Relaxed structures: Ta4MoSe10

In Ta4MoSe10, every Se atom was replaced by S or Te. Each began in the structure of Ta4MoSe10, and the atoms and the lattice relaxed within its symmetry.

Ta4MoSe10 (R3m), relaxed in r2SCAN+rVV10:
{"group": "R3m", "cell": {"a": 3.424, "c": 96.75}, "sites": [["Mo", "3a", 0, 0, 0.1999], ["Se", "3a", 0, 0, 0.1165], ["Se", "3a", 0, 0, 0.151], ["Se", "3a", 0, 0, 0.316], ["Se", "3a", 0, 0, 0.3505], ["Se", "3a", 0, 0, 0.5165], ["Se", "3a", 0, 0, 0.5499], ["Se", "3a", 0, 0, 0.7162], ["Se", "3a", 0, 0, 0.7507], ["Se", "3a", 0, 0, 0.9157], ["Se", "3a", 0, 0, 0.9502], ["Ta", "3a", 0, 0, 0.4002], ["Ta", "3a", 0, 0, 0.5996], ["Ta", "3a", 0, 0, 0.8004], ["Ta", "3a", 0, 0, 0.9999]]}

Ta4MoSe10 (R3m), relaxed in rVV10:
{"group": "R3m", "cell": {"a": 3.472, "c": 97.004}, "sites": [["Mo", "3a", 0, 0, 0.1999], ["Se", "3a", 0, 0, 0.1163], ["Se", "3a", 0, 0, 0.1513], ["Se", "3a", 0, 0, 0.3157], ["Se", "3a", 0, 0, 0.3507], ["Se", "3a", 0, 0, 0.5163], ["Se", "3a", 0, 0, 0.5502], ["Se", "3a", 0, 0, 0.716], ["Se", "3a", 0, 0, 0.751], ["Se", "3a", 0, 0, 0.9154], ["Se", "3a", 0, 0, 0.9504], ["Ta", "3a", 0, 0, 0.4002], ["Ta", "3a", 0, 0, 0.5996], ["Ta", "3a", 0, 0, 0.8005], ["Ta", "3a", 0, 0, 0.9999]]}

Ta4MoS10 (R3m), relaxed in rVV10:
{"group": "R3m", "cell": {"a": 3.336, "c": 91.773}, "sites": [["Mo", "3a", 0, 0, 0.8], ["S", "3a", 0, 0, 0.0499], ["S", "3a", 0, 0, 0.0844], ["S", "3a", 0, 0, 0.2493], ["S", "3a", 0, 0, 0.2838], ["S", "3a", 0, 0, 0.45], ["S", "3a", 0, 0, 0.4834], ["S", "3a", 0, 0, 0.6496], ["S", "3a", 0, 0, 0.6841], ["S", "3a", 0, 0, 0.8489], ["S", "3a", 0, 0, 0.8834], ["Ta", "3a", 0, 0, 0.0001], ["Ta", "3a", 0, 0, 0.1995], ["Ta", "3a", 0, 0, 0.4004], ["Ta", "3a", 0, 0, 0.5998]]}

Ta4MoTe10 (R3m), relaxed in rVV10:
{"group": "R3m", "cell": {"a": 3.715, "c": 104.472}, "sites": [["Mo", "3a", 0, 0, 0.2], ["Ta", "3a", 0, 0, 0.4002], ["Ta", "3a", 0, 0, 0.5995], ["Ta", "3a", 0, 0, 0.8005], ["Ta", "3a", 0, 0, 0.9999], ["Te", "3a", 0, 0, 0.1161], ["Te", "3a", 0, 0, 0.1515], ["Te", "3a", 0, 0, 0.3155], ["Te", "3a", 0, 0, 0.3509], ["Te", "3a", 0, 0, 0.5162], ["Te", "3a", 0, 0, 0.5503], ["Te", "3a", 0, 0, 0.7158], ["Te", "3a", 0, 0, 0.7512], ["Te", "3a", 0, 0, 0.9152], ["Te", "3a", 0, 0, 0.9505]]}

Ta4MoS10 (R3m), held on the lattice of Ta4MoSe10, relaxed in r2SCAN+rVV10:
{"group": "R3m", "cell": {"a": 3.424, "c": 96.746}, "sites": [["Mo", "3a", 0, 0, 0.2], ["S", "3a", 0, 0, 0.1181], ["S", "3a", 0, 0, 0.1497], ["S", "3a", 0, 0, 0.3174], ["S", "3a", 0, 0, 0.349], ["S", "3a", 0, 0, 0.5179], ["S", "3a", 0, 0, 0.5487], ["S", "3a", 0, 0, 0.7177], ["S", "3a", 0, 0, 0.7493], ["S", "3a", 0, 0, 0.9169], ["S", "3a", 0, 0, 0.9485], ["Ta", "3a", 0, 0, 0.4002], ["Ta", "3a", 0, 0, 0.5994], ["Ta", "3a", 0, 0, 0.8006], ["Ta", "3a", 0, 0, 0.9998]]}

Ta4MoS10 (R3m), held on the lattice of Ta4MoSe10, relaxed in rVV10:
{"group": "R3m", "cell": {"a": 3.472, "c": 97.006}, "sites": [["Mo", "3a", 0, 0, 0.2], ["S", "3a", 0, 0, 0.1179], ["S", "3a", 0, 0, 0.1498], ["S", "3a", 0, 0, 0.3172], ["S", "3a", 0, 0, 0.3491], ["S", "3a", 0, 0, 0.5178], ["S", "3a", 0, 0, 0.5489], ["S", "3a", 0, 0, 0.7175], ["S", "3a", 0, 0, 0.7495], ["S", "3a", 0, 0, 0.9168], ["S", "3a", 0, 0, 0.9487], ["Ta", "3a", 0, 0, 0.4002], ["Ta", "3a", 0, 0, 0.5995], ["Ta", "3a", 0, 0, 0.8005], ["Ta", "3a", 0, 0, 0.9998]]}
